Relaxed structures: Sr2TiO4

In Sr2TiO4, one Ti atom in 5 was replaced by Sc, V or Bi. All runs used one cell of 35 atoms, in which the atoms and the lattice relaxed.

Sc substituting for Ti in Sr2TiO4 (I4/mmm), 1 in 5, spin-polarized, relaxed in PBEsol (VASP):
{"group": "I4/m", "cell": {"a": 8.749, "c": 12.524}, "sites": [["O", "4c", 0, 0.5, 0], ["O", "4e", 0, 0, 0.1671], ["O", "8h", 0.1013, 0.1985, 0.5], ["O", "8h", 0.104, 0.2079, 0], ["O", "16i", 0.0955, 0.6994, 0.3413], ["Sc", "2a", 0, 0, 0], ["Sr", "4e", 0, 0, 0.3573], ["Sr", "16i", 0.0997, 0.6998, 0.1447], ["Ti", "8h", 0.099, 0.6999, 0.5]]}

V substituting for Ti in Sr2TiO4 (I4/mmm), 1 in 5, spin-polarized, relaxed in PBEsol (VASP):
{"group": "I4/m", "cell": {"a": 8.662, "c": 12.464}, "sites": [["O", "4c", 0, 0.5, 0], ["O", "4e", 0, 0, 0.1524], ["O", "8h", 0.0984, 0.1998, 0.5], ["O", "8h", 0.1002, 0.1985, 0], ["O", "16i", 0.101, 0.7006, 0.3408], ["Sr", "4e", 0, 0, 0.3553], ["Sr", "16i", 0.1006, 0.6986, 0.144], ["Ti", "8h", 0.1023, 0.6997, 0.5], ["V", "2a", 0, 0, 0]]}

Bi substituting for Ti in Sr2TiO4 (I4/mmm), 1 in 5, spin-polarized, relaxed in PBEsol (VASP):
{"group": "I4/m", "cell": {"a": 8.865, "c": 12.558}, "sites": [["Bi", "2a", 0, 0, 0], ["O", "4c", 0, 0.5, 0], ["O", "4e", 0, 0, 0.1731], ["O", "8h", 0.1016, 0.1961, 0.5], ["O", "8h", 0.1119, 0.2145, 0], ["O", "16i", 0.0889, 0.6985, 0.3414], ["Sr", "4e", 0, 0, 0.3593], ["Sr", "16i", 0.1016, 0.6929, 0.1461], ["Ti", "8h", 0.092, 0.7016, 0.5]]}
